Relaxed structures: Sc2InGaO6

One point defect at a time was put into Sc2InGaO6: O vacancy (next to 2 Ga); Ga-on-Sc antisite (site 2 of 2). The perfect cell has 30 atoms. Its lattice was held, and the atoms relaxed.

Sc2InGaO6 (Cm), relaxed in r2SCAN:
{"group": "Cm", "cell": {"a": 11.389, "b": 3.153, "c": 6.847, "beta": 105.36}, "sites": [["Ga", "2a", 0.1481, 0.5, 0.3439], ["In", "2a", 0.3499, 0, 0.6638], ["O", "2a", 0.031, 0.5, 0.8008], ["O", "2a", 0.1496, 0, 0.5173], ["O", "2a", 0.2128, 0, 0.146], ["O", "2a", 0.2895, 0.5, 0.8552], ["O", "2a", 0.3325, 0.5, 0.4546], ["O", "2a", 0.4818, 0, 0.2083], ["Sc", "2a", 0.1393, 0, 0.8366], ["Sc", "2a", 0.3653, 0.5, 0.1736]]}

Sc2InGaO6 (Cm), relaxed in r2SCAN+D3(BJ)-ATM:
{"group": "Cm", "cell": {"a": 11.36, "b": 3.145, "c": 6.824, "beta": 105.22}, "sites": [["Ga", "2a", 0.1485, 0.5, 0.3428], ["In", "2a", 0.3498, 0, 0.6636], ["O", "2a", 0.0307, 0.5, 0.8018], ["O", "2a", 0.1494, 0, 0.5176], ["O", "2a", 0.2121, 0, 0.1469], ["O", "2a", 0.2893, 0.5, 0.8553], ["O", "2a", 0.3332, 0.5, 0.4544], ["O", "2a", 0.482, 0, 0.2076], ["Sc", "2a", 0.1391, 0, 0.8365], ["Sc", "2a", 0.3659, 0.5, 0.1734]]}

A neutral O vacancy (next to 2 Ga) in Sc2InGaO6 (Cm), 30-atom cell, relaxed in r2SCAN:
29
Lattice="1.5151 0 -6.6768 5.6886 -4.7295 -0.2562 -5.6886 -4.7295 0.2562" pbc="T T T"
O 3.69 -3.115 -5.781
O 3.631 -6.306 -5.719
Sc 5.331 -4.724 -5.745
Sc -0.322 -6.306 -5.645
O -1.998 -4.768 -5.525
Sc -0.357 -3.159 -5.489
O 0.805 -1.577 -5.342
O 0.83 -7.868 -5.246
O 0.83 -4.744 -5.246
In 2.655 -1.577 -4.592
In 2.699 -7.878 -4.443
In 2.699 -4.734 -4.443
O 4.774 -4.707 -3.617
O -0.915 -3.176 -3.361
O 2.615 -6.306 -3.065
O 2.662 -3.094 -3.141
O -3.026 -4.789 -2.885
Ga -0.981 -7.673 -2.502
Ga -0.981 -4.939 -2.502
Ga -1.169 -1.577 -2.163
O 0.525 -7.881 -1.429
O 0.525 -4.731 -1.429
O 0.525 -1.577 -1.391
Sc 1.847 -3.161 -1.25
Sc 1.826 -6.306 -1.135
O 3.357 -4.795 -1.025
Sc -3.842 -4.721 -0.994
O -2.304 -6.306 -0.843
O -2.332 -3.088 -0.769

A neutral O vacancy (next to 2 Ga) in Sc2InGaO6 (Cm), 30-atom cell, relaxed in PBE:
29
Lattice="1.5929 0 -6.9018 5.7222 -4.8254 -0.3235 -5.7222 -4.8254 0.3235" pbc="T T T"
Sc 5.403 -4.803 -5.98
O 3.724 -3.151 -5.965
O 3.671 -6.434 -5.921
Sc -0.319 -6.434 -5.814
Sc -0.319 -3.239 -5.656
O -1.998 -4.891 -5.641
O 0.82 -1.608 -5.483
O 0.856 -8.009 -5.389
O 0.856 -4.859 -5.389
In 2.696 -1.608 -4.724
In 2.749 -8.039 -4.598
In 2.749 -4.828 -4.598
O 4.883 -4.774 -3.85
O -0.839 -3.268 -3.526
O 2.748 -3.169 -3.244
O 2.803 -6.434 -3.148
O -2.974 -4.873 -2.92
Ga -0.917 -7.808 -2.636
Ga -0.917 -5.06 -2.636
Ga -0.975 -1.608 -2.495
O 0.561 -8.024 -1.532
O 0.561 -4.844 -1.532
O 0.549 -1.608 -1.488
Sc 1.895 -3.237 -1.286
Sc 1.908 -6.434 -1.175
Sc -3.827 -4.806 -0.963
O 3.252 -4.812 -0.975
O -2.396 -6.434 -0.776
O -2.47 -3.23 -0.652

A neutral O vacancy (next to 2 Ga) in Sc2InGaO6 (Cm), 30-atom cell, relaxed in r2SCAN+D3(BJ)-ATM:
29
Lattice="1.5027 0 -6.6567 5.6745 -4.718 -0.248 -5.6745 -4.718 0.248" pbc="T T T"
O 3.682 -3.112 -5.769
O 3.618 -6.291 -5.702
Sc 5.314 -4.715 -5.721
Sc -0.32 -6.291 -5.634
O -1.993 -4.752 -5.521
Sc -0.36 -3.148 -5.473
O 0.804 -1.573 -5.333
O 0.826 -7.853 -5.24
O 0.826 -4.729 -5.24
In 2.65 -1.573 -4.58
In 2.688 -7.857 -4.426
In 2.688 -4.724 -4.426
O 4.755 -4.7 -3.596
O -0.92 -3.164 -3.348
O 2.572 -6.291 -3.056
O 2.644 -3.085 -3.131
O -3.03 -4.778 -2.883
Ga -0.986 -7.658 -2.493
Ga -0.986 -4.923 -2.493
Ga -1.2 -1.573 -2.106
O 0.517 -7.867 -1.414
O 0.517 -4.715 -1.414
O 0.523 -1.573 -1.379
Sc 1.835 -3.15 -1.247
Sc 1.804 -6.291 -1.128
O 3.372 -4.805 -1.034
Sc -3.84 -4.714 -0.999
O -2.285 -6.291 -0.855
O -2.302 -3.059 -0.786

A neutral Ga-on-Sc antisite (site 2 of 2) in Sc2InGaO6 (Cm), 30-atom cell, relaxed in r2SCAN:
30
Lattice="1.5151 0 -6.6768 5.6886 -4.7295 -0.2562 -5.6886 -4.7295 0.2562" pbc="T T T"
O 3.632 -6.306 -5.788
Sc 5.321 -4.75 -5.774
O 3.569 -3.288 -5.793
Ga -0.157 -6.306 -5.514
O -2.12 -4.595 -5.537
Sc -0.367 -3.132 -5.517
O 0.791 -7.86 -5.297
O 0.791 -4.752 -5.297
O 0.85 -1.577 -5.303
In 2.764 -1.577 -4.622
In 2.66 -7.875 -4.464
In 2.66 -4.737 -4.464
O 4.775 -4.811 -3.65
O -0.82 -6.306 -3.571
O -0.914 -3.072 -3.394
O 2.524 -6.306 -3.111
O 2.744 -3.086 -3.079
O -2.944 -4.797 -2.823
Ga -1.025 -7.922 -2.451
Ga -1.025 -4.69 -2.451
Ga -1.215 -1.577 -2.093
O 0.513 -7.896 -1.462
O 0.513 -4.716 -1.462
O 0.542 -1.577 -1.385
Sc 1.774 -6.306 -1.188
Sc 1.849 -3.132 -1.197
O 3.455 -4.848 -1.104
Sc -3.839 -4.751 -0.941
O -2.233 -3.035 -0.848
O -2.343 -6.306 -0.571

A neutral Ga-on-Sc antisite (site 2 of 2) in Sc2InGaO6 (Cm), 30-atom cell, relaxed in PBE:
30
Lattice="1.5929 0 -6.9018 5.7222 -4.8254 -0.3235 -5.7222 -4.8254 0.3235" pbc="T T T"
O 3.687 -6.434 -5.977
Sc 5.382 -4.839 -6.021
O 3.567 -3.351 -5.979
Ga -0.108 -6.434 -5.68
O -2.155 -4.692 -5.655
Sc -0.34 -3.203 -5.698
O 0.859 -1.608 -5.469
O 0.827 -8.019 -5.442
O 0.827 -4.849 -5.442
In 2.8 -1.608 -4.787
In 2.716 -8.044 -4.614
In 2.716 -4.824 -4.614
O 4.896 -4.862 -3.873
O -0.766 -6.434 -3.724
O -0.826 -3.18 -3.55
O 2.748 -6.434 -3.193
O 2.835 -3.146 -3.179
O -2.887 -4.897 -2.855
Ga -0.948 -8.045 -2.603
Ga -0.948 -4.823 -2.603
Ga -1.017 -1.608 -2.434
O 0.543 -8.03 -1.55
O 0.543 -4.838 -1.55
O 0.556 -1.608 -1.478
Sc 1.876 -6.434 -1.213
Sc 1.902 -3.223 -1.21
O 3.3 -4.848 -1.047
Sc -3.82 -4.819 -0.887
O -2.422 -3.194 -0.724
O -2.452 -6.434 -0.474

A neutral Ga-on-Sc antisite (site 2 of 2) in Sc2InGaO6 (Cm), 30-atom cell, relaxed in r2SCAN+D3(BJ)-ATM:
30
Lattice="1.5027 0 -6.6567 5.6745 -4.718 -0.248 -5.6745 -4.718 0.248" pbc="T T T"
O 3.621 -6.291 -5.769
Sc 5.306 -4.735 -5.751
O 3.564 -3.27 -5.774
Ga -0.172 -6.291 -5.505
O -2.11 -4.593 -5.526
Sc -0.368 -3.128 -5.504
O 0.787 -7.837 -5.291
O 0.787 -4.744 -5.291
O 0.845 -1.573 -5.294
In 2.751 -1.573 -4.601
In 2.649 -7.855 -4.451
In 2.649 -4.726 -4.451
O 4.761 -4.794 -3.633
O -0.825 -6.291 -3.549
O -0.914 -3.069 -3.385
O 2.507 -6.291 -3.1
O 2.718 -3.082 -3.071
O -2.956 -4.781 -2.823
Ga -1.04 -7.902 -2.423
Ga -1.04 -4.679 -2.423
Ga -1.213 -1.573 -2.091
O 0.506 -7.878 -1.445
O 0.506 -4.703 -1.445
O 0.538 -1.573 -1.377
Sc 1.764 -6.291 -1.183
Sc 1.837 -3.125 -1.192
O 3.456 -4.83 -1.104
Sc -3.838 -4.738 -0.944
O -2.219 -3.033 -0.856
O -2.318 -6.291 -0.598
